Hf2ZrTe5Se (Cm)

Hf2ZrTe5Se was derived from Hf2ZrS5Se (Cm; itself made from HfS2 by substitution) by replacing S by Te.

Method
Our DFT code relaxed the cell in r2SCAN+D3(BJ), with our DFT code's soft PAW datasets, plane waves to 500 eV, Gaussian smearing of 0.1 eV. That geometry also served for LDA (Quantum ESPRESSO). A copy was also relaxed with the hybrid HSE06+D3(BJ) (our DFT code) and rVV10 (our DFT code).

Computing times, on virtual CPUs of a shared AMD EPYC server
Method | k-points | One run
r2SCAN+D3(BJ) (our DFT code) | 8×8×4 | 2.6 min on 2 CPUs
r2SCAN+D3(BJ) (VASP) | 8×8×4 | not given
rVV10 (our DFT code) | 8×8×4 | 3.1 min on 1 CPU
LDA (Quantum ESPRESSO) | 8×8×4 | not given
r2SCAN+D3(BJ)-ATM (our DFT code) | 8×8×4 | 1.8 min on 2 CPUs
HSEsol (our DFT code) | 5×5×2 | 78 s on 4 CPUs
HSE06+D3(BJ) (our DFT code) | 8×8×4 | 1.8 min on 12 CPUs
One run is the wall time to compute the 9-atom cell from scratch, at fixed geometry with those k-points, plus any analysis of its bands, orbitals and charges, which differs between methods.

HSE06+D3(BJ) (our DFT code): In tests on layered crystals, this functional made a layer's own lattice about 1% too small, and put the layers about 3% too close. HSE06+D3(BJ) tends to make a metal's bands too wide and its moments too large, so a GGA is often nearer to measurement. The density of states is a broadened average over interpolated bands, and can be 20% or more from the value at the Fermi level itself.

Structure
The crystal is monoclinic, Cm (No. 8), with a = 15.044 Å, b = 3.938 Å, c = 9.583 Å, β = 107.5°. Its sites are Te 2a (0.4673, 0, 0.199), 2a (0.5341, 0, 0.799), 2a (0.8033, 0, 0.865), 2a (0.8645, 0, 0.465), 2a (0.1365, 0, 0.529); Se 2a (0.1881, 0, 0.150); Zr 2a (0.0051, 0, 0.002); Hf 2a (0.3344, 0, 0.666), 2a (2/3, 0, 0.326).

Properties
Formation energy (eV/atom): r2SCAN+D3(BJ) gives −1.096, HSE06+D3(BJ) gives −1.090, rVV10 gives −0.865
Volume per atom (Å³): r2SCAN+D3(BJ) gives 30.07, HSE06+D3(BJ) gives 27.46, rVV10 gives 30.61
Density of states within 0.4 eV of E_F (states/eV per atom): r2SCAN+D3(BJ) gives 0.21, HSE06+D3(BJ) gives 0.17, rVV10 gives 0.29, LDA gives 0.29

It has no band gap in r2SCAN+D3(BJ), and the states at the Fermi level are mainly Hf d, Te p and Zr d. It has none in HSE06+D3(BJ) either.